Relaxed structures: Zr3CN2

Films of Zr3CN2 with (10-10) faces were cut to different thicknesses. Each has the bulk's composition, and bare surfaces. Indices refer to the conventional cell of the ordered crystal (P-3m1). On the cubic axes of the simpler crystal in which C and N aren't told apart, (10-10) is of the type {211}. The in-plane lattice was held at the bulk's, and all atoms relaxed.

The (10-10) surface of Zr3CN2 (P-3m1), 5.7 Å film, relaxed in PBE (VASP):
12
Lattice="3.2814 0 0 0 8.0235 0 0 0 17.7336" pbc="T T F"
Zr 0 6.609 6.741
N 0 2.815 6.754
Zr 1.641 3.834 7.421
C 1.641 7.854 7.444
Zr 0 1.311 8.229
N 0 5.357 8.421
N 1.641 2.666 9.312
Zr 1.641 6.712 9.505
C 0 0.17 10.29
Zr 0 4.19 10.313
Zr 1.641 1.414 10.993
N 1.641 5.209 10.98

The (10-10) surface of Zr3CN2 (P-3m1), 8.5 Å film, relaxed in PBE (VASP):
18
Lattice="3.2814 0 0 0 8.0235 0 0 0 20.5737" pbc="T T F"
Zr 0 6.627 6.706
N 0 2.776 6.772
Zr 1.641 3.817 7.389
C 1.641 7.865 7.439
Zr 0 1.287 8.284
N 0 5.354 8.397
N 1.641 2.723 9.316
Zr 1.641 6.667 9.434
C 0 0 10.287
Zr 0 4.012 10.287
Zr 1.641 1.357 11.139
N 1.641 5.301 11.257
N 0 2.669 12.177
Zr 0 6.737 12.29
C 1.641 0.158 13.134
Zr 1.641 4.207 13.185
N 0 5.248 13.801
Zr 0 1.397 13.867

The (10-10) surface of Zr3CN2 (P-3m1), 11.4 Å film, relaxed in PBE (VASP):
24
Lattice="3.2814 0 0 0 8.0235 0 0 0 23.4138" pbc="T T F"
Zr 0 6.645 6.699
N 0 2.78 6.777
Zr 1.641 3.83 7.368
C 1.641 7.878 7.431
Zr 0 1.303 8.309
N 0 5.345 8.394
N 1.641 2.72 9.319
Zr 1.641 6.678 9.418
C 0 0.005 10.291
Zr 0 4.011 10.258
Zr 1.641 1.317 11.205
N 1.641 5.294 11.251
N 0 2.73 12.163
Zr 0 6.706 12.209
C 1.641 8.019 13.123
Zr 1.641 4.013 13.156
Zr 0 1.346 13.996
N 0 5.304 14.095
N 1.641 2.679 15.02
Zr 1.641 6.721 15.105
C 0 0.145 15.983
Zr 0 4.193 16.046
N 1.641 5.244 16.636
Zr 1.641 1.379 16.715
